Relaxed structures: Ta3ReS8

Biaxial strain was applied to Ta3ReS8 in the (0001) plane. Positive strain is tensile. The atoms and the rest of the lattice relaxed, so that the only stress is the imposed one.

Ta3ReS8 (P-6m2), unstable to distortion according to a learned potential, relaxed in r2SCAN+D3(BJ) (VASP):
{"group": "P-6m2", "cell": {"a": 3.305, "c": 24.218}, "sites": [["Re", "1f", "2/3", "1/3", 0.5], ["S", "2h", "1/3", "2/3", 0.0643], ["S", "2h", "1/3", "2/3", 0.4402], ["S", "2i", "2/3", "1/3", 0.19], ["S", "2i", "2/3", "1/3", 0.3184], ["Ta", "1e", "2/3", "1/3", 0], ["Ta", "2h", "1/3", "2/3", 0.2538]]}

Ta3ReS8 (P-6m2), unstable to distortion according to a learned potential, relaxed in rev-vdW-DF2 (Quantum ESPRESSO):
{"group": "P-6m2", "cell": {"a": 3.301, "c": 24.143}, "sites": [["Re", "1f", "2/3", "1/3", 0.5], ["S", "2h", "1/3", "2/3", 0.0651], ["S", "2h", "1/3", "2/3", 0.4393], ["S", "2i", "2/3", "1/3", 0.1895], ["S", "2i", "2/3", "1/3", 0.3197], ["Ta", "1e", "2/3", "1/3", 0], ["Ta", "2h", "1/3", "2/3", 0.2542]]}

Ta3ReS8 (P-6m2), +1.5% biaxial strain in the (0001) plane, relaxed in r2SCAN+D3(BJ) (VASP):
{"group": "P-6m2", "cell": {"a": 3.354, "c": 24.153}, "sites": [["Re", "1f", "2/3", "1/3", 0.5], ["S", "2h", "1/3", "2/3", 0.0638], ["S", "2h", "1/3", "2/3", 0.4408], ["S", "2i", "2/3", "1/3", 0.1902], ["S", "2i", "2/3", "1/3", 0.3177], ["Ta", "1e", "2/3", "1/3", 0], ["Ta", "2h", "1/3", "2/3", 0.2536]]}

Ta3ReS8 (P-6m2), +1.5% biaxial strain in the (0001) plane, relaxed in rev-vdW-DF2 (Quantum ESPRESSO):
{"group": "P-6m2", "cell": {"a": 3.351, "c": 24.08}, "sites": [["Re", "1f", "2/3", "1/3", 0.5], ["S", "2h", "1/3", "2/3", 0.0647], ["S", "2h", "1/3", "2/3", 0.44], ["S", "2i", "2/3", "1/3", 0.1897], ["S", "2i", "2/3", "1/3", 0.3188], ["Ta", "1e", "2/3", "1/3", 0], ["Ta", "2h", "1/3", "2/3", 0.2538]]}

Ta3ReS8 (P-6m2), +3% biaxial strain in the (0001) plane, relaxed in r2SCAN+D3(BJ) (VASP):
{"group": "P-6m2", "cell": {"a": 3.404, "c": 24.074}, "sites": [["Re", "1f", "2/3", "1/3", 0.5], ["S", "2h", "1/3", "2/3", 0.0634], ["S", "2h", "1/3", "2/3", 0.4413], ["S", "2i", "2/3", "1/3", 0.1902], ["S", "2i", "2/3", "1/3", 0.317], ["Ta", "1e", "2/3", "1/3", 0], ["Ta", "2h", "1/3", "2/3", 0.2533]]}

Ta3ReS8 (P-6m2), +3% biaxial strain in the (0001) plane, relaxed in rev-vdW-DF2 (Quantum ESPRESSO):
{"group": "P-6m2", "cell": {"a": 3.4, "c": 24.003}, "sites": [["Re", "1f", "2/3", "1/3", 0.5], ["S", "2h", "1/3", "2/3", 0.0642], ["S", "2h", "1/3", "2/3", 0.4405], ["S", "2i", "2/3", "1/3", 0.1898], ["S", "2i", "2/3", "1/3", 0.3181], ["Ta", "1e", "2/3", "1/3", 0], ["Ta", "2h", "1/3", "2/3", 0.2535]]}

Ta3ReS8 (P-6m2), +4.5% biaxial strain in the (0001) plane, relaxed in r2SCAN+D3(BJ) (VASP):
{"group": "P-6m2", "cell": {"a": 3.454, "c": 23.982}, "sites": [["Re", "1f", "2/3", "1/3", 0.5], ["S", "2h", "1/3", "2/3", 0.0631], ["S", "2h", "1/3", "2/3", 0.4417], ["S", "2i", "2/3", "1/3", 0.1904], ["S", "2i", "2/3", "1/3", 0.3165], ["Ta", "1e", "2/3", "1/3", 0], ["Ta", "2h", "1/3", "2/3", 0.2531]]}

Ta3ReS8 (P-6m2), +4.5% biaxial strain in the (0001) plane, relaxed in rev-vdW-DF2 (Quantum ESPRESSO):
{"group": "P-6m2", "cell": {"a": 3.45, "c": 23.91}, "sites": [["Re", "1f", "2/3", "1/3", 0.5], ["S", "2h", "1/3", "2/3", 0.0639], ["S", "2h", "1/3", "2/3", 0.4409], ["S", "2i", "2/3", "1/3", 0.1898], ["S", "2i", "2/3", "1/3", 0.3174], ["Ta", "1e", "2/3", "1/3", 0], ["Ta", "2h", "1/3", "2/3", 0.2531]]}

Ta3ReS8 (P-6m2), +4.5% biaxial strain in the (0001) plane, other dimensions held, relaxed in r2SCAN+D3(BJ) (VASP):
{"group": "P-6m2", "cell": {"a": 3.454, "c": 24.215}, "sites": [["Re", "1f", "2/3", "1/3", 0.5], ["S", "2h", "1/3", "2/3", 0.0625], ["S", "2h", "1/3", "2/3", 0.4422], ["S", "2i", "2/3", "1/3", 0.191], ["S", "2i", "2/3", "1/3", 0.316], ["Ta", "1e", "2/3", "1/3", 0], ["Ta", "2h", "1/3", "2/3", 0.2531]]}

Ta3ReS8 (P-6m2), +4.5% biaxial strain in the (0001) plane, other dimensions held, relaxed in rev-vdW-DF2 (Quantum ESPRESSO):
{"group": "P-6m2", "cell": {"a": 3.45, "c": 24.144}, "sites": [["Re", "1f", "2/3", "1/3", 0.5], ["S", "2h", "1/3", "2/3", 0.0633], ["S", "2h", "1/3", "2/3", 0.4414], ["S", "2i", "2/3", "1/3", 0.1906], ["S", "2i", "2/3", "1/3", 0.3172], ["Ta", "1e", "2/3", "1/3", 0], ["Ta", "2h", "1/3", "2/3", 0.2535]]}
